Relaxed structures: Bi2Te3

One point defect at a time was put into a sheet of Bi2Te3: Te vacancy (6-fold site); Bi vacancy. The perfect cell has 35 atoms. Its lattice was held, and the atoms relaxed.

A neutral Te vacancy (6-fold site) in a sheet of Bi2Te3, 35-atom cell, relaxed in PBEsol (GPAW):
34
Lattice="-10.8436 3.7563 0 2.1687 -11.269 0 0 0 20.5139" pbc="T T F"
Te 0.004 -10.009 6.506
Te -6.502 -6.268 6.506
Te -2.169 -6.261 6.514
Te -0.009 -2.504 6.506
Te -8.651 -2.599 6.612
Te -4.267 -2.436 6.612
Te -6.6 1.279 6.612
Bi -2.186 -8.758 8.24
Bi -4.323 -4.997 8.24
Bi 0.003 -5.027 8.24
Bi -8.669 -5.14 8.273
Bi -6.506 -1.252 8.295
Bi -2.058 -1.181 8.273
Bi -8.792 2.565 8.273
Te -4.361 -7.522 10.244
Te 0.02 -7.528 10.244
Te -2.165 -3.732 10.244
Te -6.51 -3.781 10.27
Te -8.694 0.015 10.27
Te -4.314 0.009 10.27
Bi 0.117 -10.078 12.24
Bi -6.617 -6.331 12.24
Bi -2.169 -6.261 12.219
Bi -0.006 -2.373 12.24
Bi -8.678 -2.486 12.274
Bi -4.352 -2.516 12.274
Bi -6.489 1.245 12.274
Te -2.075 -8.792 13.901
Te -4.408 -5.076 13.901
Te -0.024 -4.914 13.901
Te -8.666 -5.008 14.008
Te -6.506 -1.252 14
Te -2.173 -1.245 14.008
Te -8.679 2.496 14.008

A neutral Bi vacancy in a sheet of Bi2Te3, 35-atom cell, spin-polarized, relaxed in PBEsol (GPAW):
34
Lattice="-10.8436 3.7563 0 2.1687 -11.269 0 0 0 20.5139" pbc="T T F"
Te -2.211 -6.252 6.521
Te -4.309 -2.472 6.521
Te 0.014 -2.545 6.521
Te -6.506 1.252 6.54
Te 0.524 -9.687 6.809
Te -7.054 -5.972 6.809
Te -8.651 -3.123 6.809
Bi -2.108 -8.738 8.199
Bi 0.025 -5.153 8.214
Bi -4.475 -4.958 8.214
Bi -6.513 -1.318 8.199
Bi -2.056 -1.158 8.214
Bi -8.728 2.543 8.199
Te -4.341 -7.507 10.198
Te -2.169 -3.756 10.16
Te -8.678 -0.006 10.198
Te -4.33 0 10.198
Te -8.668 -7.459 10.256
Te 0.044 -7.545 10.256
Te -6.556 -3.778 10.256
Bi -2.08 -6.304 12.163
Bi -4.42 -2.56 12.163
Bi -0.007 -2.405 12.163
Bi -6.506 1.252 12.249
Bi -0.004 -10.058 12.315
Bi -6.469 -6.243 12.315
Bi -8.709 -2.481 12.315
Te -2.185 -8.762 13.97
Te -8.675 -5.008 14.012
Te -4.317 -4.977 13.958
Te -0.037 -5.006 13.958
Te -2.152 -1.286 13.958
Te -6.496 -1.239 13.97
Te -8.669 2.489 13.97
